Relaxed structures: K3NaAu2Bi2

The amount of Ag in K3NaAu2Bi2 was varied, by putting it in place of one Au atom in cells of 32 and 16 atoms. In each cell the atoms and the lattice relaxed.

K3NaAu2Bi2 (Pm), relaxed in PBEsol:
{"group": "Pm", "cell": {"a": 6.277, "b": 6.333, "c": 6.764, "beta": 106.36}, "sites": [["Au", "2c", 0.5088, 0.2521, 0.1654], ["Bi", "1a", 0.7936, 0, 0.4483], ["Bi", "1b", 0.2513, 0.5, 0.8569], ["K", "1a", 0.3649, 0, 0.6755], ["K", "1a", 0.9911, 0, 0.0003], ["K", "1b", 0.0346, 0.5, 0.2982], ["Na", "1b", 0.6695, 0.5, 0.6177]]}

K3NaAu2Bi2 (Pm), relaxed in r2SCAN:
{"group": "Pm", "cell": {"a": 6.283, "b": 6.509, "c": 6.796, "beta": 106.53}, "sites": [["Au", "2c", 0.5097, 0.2568, 0.1661], ["Bi", "1a", 0.7873, 0, 0.4439], ["Bi", "1b", 0.2532, 0.5, 0.8554], ["K", "1a", 0.3636, 0, 0.6812], ["K", "1a", 0.9973, 0, 0.0025], ["K", "1b", 0.0323, 0.5, 0.2952], ["Na", "1b", 0.6698, 0.5, 0.6172]]}

Ag substituting for Au in K3NaAu2Bi2 (Pm), 12.5% Ag, relaxed in HSE06:
32
Lattice="-4.6177 6.4569 -6.6599 4.5888 6.4379 6.6604 8.2049 -0.0188 -6.5216" pbc="T T T"
Bi 1.422 6.441 -10.268
K 4.656 6.443 -8.767
Bi 3.776 3.205 -7.431
Bi 3.746 9.67 -7.447
K 1.718 6.45 -6.637
K 8.115 6.429 -6.563
Au -1.634 5.009 -5.558
Ag -1.653 8.076 -5.58
Au 4.777 1.563 -5.473
Au 4.774 4.849 -5.474
Au 4.784 8.062 -5.476
Au 4.777 11.283 -5.477
K 1.422 3.232 -4.608
K 7.847 3.216 -4.495
K 1.569 9.657 -4.499
K 7.913 9.672 -4.477
Bi -0.366 6.525 -3.657
Bi 6.002 6.453 -3.615
Na 4.879 3.203 -2.433
Na -1.388 3.303 -2.41
Na -1.435 9.666 -2.43
Na 4.994 9.669 -2.376
K 2.804 12.873 -2.269
K 2.838 6.436 -2.153
K 9.246 6.432 -2.152
Bi 1.846 3.185 -0.94
Bi 2.007 9.699 -0.786
K 6.307 6.398 0
K 12.629 6.404 0.029
Au 2.959 4.675 1.089
Au 2.974 7.999 1.133
Bi 4.191 6.315 2.916

Ag substituting for Au in K3NaAu2Bi2 (Pm), 12.5% Ag, relaxed in PBEsol:
32
Lattice="-4.5031 6.3129 -6.5865 4.4828 6.298 6.5853 8.092 -0.0123 -6.5067" pbc="T T T"
Bi 1.469 6.293 -10.149
K -1.687 6.298 -8.807
K 4.638 6.302 -8.681
Bi 3.745 3.135 -7.419
Bi 3.705 9.46 -7.445
K 1.703 6.312 -6.569
K 7.986 6.281 -6.523
Au 4.698 1.501 -5.452
Au 4.695 4.773 -5.453
Au -1.605 4.927 -5.515
Ag -1.6 7.904 -5.511
Au 4.71 7.881 -5.451
Au 4.706 11.043 -5.451
K 1.447 3.167 -4.603
K 7.741 3.147 -4.527
K 1.581 9.449 -4.504
K 7.813 9.462 -4.512
Bi 5.932 6.319 -3.568
Bi -0.321 6.382 -3.594
Na 4.834 3.139 -2.48
Na -1.355 3.199 -2.501
Na -1.376 9.452 -2.45
Na 4.935 9.458 -2.446
K 2.815 6.298 -2.102
K 9.111 6.292 -2.141
Bi 1.822 3.118 -0.957
Bi 1.969 9.487 -0.824
K 6.182 6.265 0.002
K 12.401 6.279 0.006
Au 2.901 4.574 1.098
Au 2.898 7.809 1.112
Bi 4.131 6.196 2.926

Ag substituting for Au in K3NaAu2Bi2 (Pm), 12.5% Ag, relaxed in r2SCAN:
32
Lattice="-4.5099 6.4522 -6.6117 4.4816 6.4382 6.617 8.1189 -0.021 -6.5498" pbc="T T T"
Bi 1.472 6.433 -10.222
K 4.644 6.441 -8.686
Bi 3.757 3.197 -7.466
Bi 3.723 9.673 -7.48
K 1.741 6.448 -6.583
K 8.052 6.412 -6.537
Ag -1.609 8.063 -5.552
Au 4.721 1.559 -5.478
Au 4.718 4.829 -5.475
Au -1.598 5.054 -5.542
Au 4.731 8.08 -5.474
Au 4.725 11.274 -5.477
K 1.422 3.24 -4.651
K 7.758 3.206 -4.567
K 1.583 9.649 -4.528
K 7.826 9.673 -4.55
Bi 5.922 6.449 -3.617
Bi -0.333 6.538 -3.609
Na 4.836 3.198 -2.508
Na -1.347 3.304 -2.479
Na -1.377 9.66 -2.457
Na 4.956 9.669 -2.461
K 2.777 12.865 -2.24
K 2.811 6.431 -2.063
K 9.116 6.432 -2.135
Bi 1.813 3.159 -0.989
Bi 1.987 9.714 -0.817
K 6.23 6.399 0.002
K 12.436 6.402 -0.018
Au 2.901 4.606 1.092
Au 2.904 8.019 1.134
Bi 4.099 6.299 2.892

Ag substituting for Au in K3NaAu2Bi2 (Pm), 25% Ag, relaxed in HSE06:
16
Lattice="4.6065 -0.0303 6.6954 -6.4397 6.397 -0.0782 -6.3823 -6.3409 -0.0565" pbc="T T T"
Au -9.852 -1.443 0.94
Ag -9.847 1.636 0.973
Au -3.435 1.589 1.046
Au -3.408 -1.667 1.078
K -6.747 -3.144 1.983
K -6.653 3.234 2.013
Bi -8.564 0.042 2.861
Bi -2.163 -0.006 2.895
Na -3.163 -3.162 4.224
Na -3.241 3.205 4.177
K -5.348 -0.004 4.295
K 1.064 -0.007 4.421
Bi 0.093 -3.202 5.746
Bi 0.116 3.175 5.776
K 4.457 -0.057 6.594
K -1.87 -0.019 6.565

Ag substituting for Au in K3NaAu2Bi2 (Pm), 25% Ag, relaxed in PBEsol:
16
Lattice="4.4995 -0.0276 6.5969 -6.3426 6.2398 -0.0394 -6.2891 -6.1882 -0.02" pbc="T T T"
Au -9.729 -1.402 0.995
Ag -9.72 1.595 1.029
Au -3.377 -1.628 1.099
Au -3.406 1.545 1.065
K -6.65 -3.068 1.968
K -6.56 3.156 1.999
Bi -2.114 -0.004 2.922
Bi -8.427 0.052 2.917
Na -3.151 -3.087 4.127
Na -3.209 3.123 4.079
K -5.261 -0.004 4.314
K 1.054 -0.01 4.412
Bi 0.027 -3.132 5.654
Bi 0.044 3.098 5.679
K 4.348 -0.055 6.53
K -1.888 -0.017 6.537

Ag substituting for Au in K3NaAu2Bi2 (Pm), 25% Ag, relaxed in r2SCAN:
16
Lattice="4.5184 -0.0306 6.6673 -6.3564 6.3701 -0.0509 -6.2954 -6.3099 -0.0316" pbc="T T T"
Au -9.748 -1.395 0.962
Ag -9.734 1.632 1.015
Au -3.37 -1.7 1.117
Au -3.407 1.588 1.067
K -6.671 -3.124 1.968
K -6.555 3.227 2.01
Bi -2.137 -0.007 2.919
Bi -8.459 0.056 2.912
Na -3.196 3.188 4.142
Na -3.13 -3.145 4.163
K -5.287 -0.003 4.354
K 1.037 -0.007 4.475
Bi 0.059 -3.196 5.711
Bi 0.081 3.165 5.742
K 4.366 -0.06 6.591
K -1.862 -0.021 6.598
